CrWFe10 (Cm)

CrWFe10 was built from CrCo5 (Amm2) by replacing 50% of the Cr by W in an ordered pattern, then replacing Co by Fe.

How was it computed?
The geometry is from PBEsol (our DFT code, 420 eV cutoff) under symmetry constraints. Single-point runs followed with the hybrid HSE06 (our DFT code). Values from the machine-learned potential PET-OMat-S follow a separate relaxation.

Computing times, on virtual CPUs of a shared AMD EPYC server
Method | k-points | One run
PBEsol (our DFT code) | 8×8×5 | 2.6 min on 1 CPU
r2SCAN (VASP) | 8×8×5 | not given
HSE06 (our DFT code) | 8×8×5 | 3 min on 8 CPUs
PET-OMat-S | n/a | under 1 s on 1 CPU
One run is the wall time to compute the 12-atom cell from scratch, at fixed geometry with those k-points, plus any analysis of its bands, orbitals and charges, which differs between methods.

The properties listed below are for a state with no moment on Cr or Fe. HSE06 tends to make a metal's bands too wide and its moments too large, so a GGA is often nearer to measurement. The density of states is a broadened average over interpolated bands, and can be 20% or more from the value at the Fermi level itself.

Where are the atoms?
The crystal is monoclinic (Cm). Its primitive cell in extended XYZ format, in Å:
12
Lattice="3.9321 2.4775 -0.001 -3.9321 2.4775 -0.001 0 -1.2414 6.4512" pbc="T T T"
W 0 3.711 6.444
Cr 0 1.233 6.448
Fe 0 3.697 2.243
Fe 0 1.256 2.237
Fe 0 0.006 4.251
Fe 0 2.47 4.252
Fe -1.912 1.239 4.99
Fe 1.912 1.239 4.99
Fe -1.966 1.238 0.784
Fe 1.966 1.238 0.784
Fe -1.97 2.477 2.868
Fe 1.97 2.477 2.868

What does the calculation predict?
Formation energy (eV/atom): PBEsol gives 0.039, PET-OMat-S gives 0.119
Volume per atom (Å³): PBEsol gives 10.47, PET-OMat-S gives 10.99
Bulk modulus (GPa): PET-OMat-S gives 132
Density of states within 0.4 eV of E_F (states/eV per atom): PBEsol gives 1.29, HSE06 gives 0.81

It has no band gap in PBEsol, and the states at the Fermi level are mainly Fe d. It has none in HSE06 either.

What is known of its stability?
At 0 K, PET-OMat-S finds no imaginary vibration in a supercell of 48 atoms. In PBEsol it is unstable against its elements.